In2Ga5As6Sb (R3m)

The starting structure is that of GaAs (F-43m), with 2/7 of the Ga replaced by In and 1/7 of the As replaced by Sb in one ordered arrangement.

Method
Structure relaxed by r2SCAN in the program VASP. Also run on that structure: the hybrid HSE06 (VASP). Relaxed separately: PBEsol (VASP) and the machine-learned potential PET-OMat-S.

Computing times, on virtual CPUs of a shared Intel Xeon server
Method | k-points | One run
r2SCAN (VASP) | 7×7×7 | 6 min on 16 CPUs
PBEsol (VASP) | 7×7×7 | 3.6 min on 12 CPUs
MS0 (VASP) | 7×7×7 | 6.7 min on 6 CPUs
HSE06 (VASP) | 4×4×4 | 63 min on 16 CPUs
PET-OMat-S | n/a | under 1 s on 1 CPU
One run is the wall time to compute the 14-atom cell from scratch, at fixed geometry with those k-points, plus any analysis of its bands, orbitals and charges, which differs between methods.

Spin-orbit coupling is left out of the properties listed below, though the crystal holds Sb.

Structure
data_In2Ga5As6Sb
_symmetry_space_group_name_H-M 'R3m'
_symmetry_Int_Tables_number 160
_cell_length_a 4.146
_cell_length_b 4.146
_cell_length_c 71.257
_cell_angle_alpha 90
_cell_angle_beta 90
_cell_angle_gamma 120
loop_
_atom_site_label
_atom_site_fract_x
_atom_site_fract_y
_atom_site_fract_z
Ga1 0 0 0.0041
Ga2 0 0 0.7159
Ga3 0 0 0.4278
Ga4 0 0 0.8571
Ga5 0 0 0.5691
As1 0 0 0.0384
As2 0 0 0.7504
As3 0 0 0.4621
As4 0 0 0.1797
As5 0 0 0.8917
As6 0 0 0.6035
In1 0 0 0.1426
In2 0 0 0.284
Sb1 0 0 0.3236

Properties
Method | Band gap (eV) | Formation energy (eV/atom) | Volume per atom (Å³) | Bulk modulus (GPa)
r2SCAN | 0.00 | −0.375 | 25.26 | n/a
HSE06 | 0.32 | n/a | n/a | n/a
PBEsol | 0.00 | −0.225 | 25.11 | n/a
PET-OMat-S | n/a | −0.252 | 26.36 | 52

It has no band gap in r2SCAN. The tight-binding model GFN1-xTB has no result, as it failed a test of convergence.

Stability
At 0 K, PET-OMat-S finds no imaginary vibration in a supercell of 56 atoms.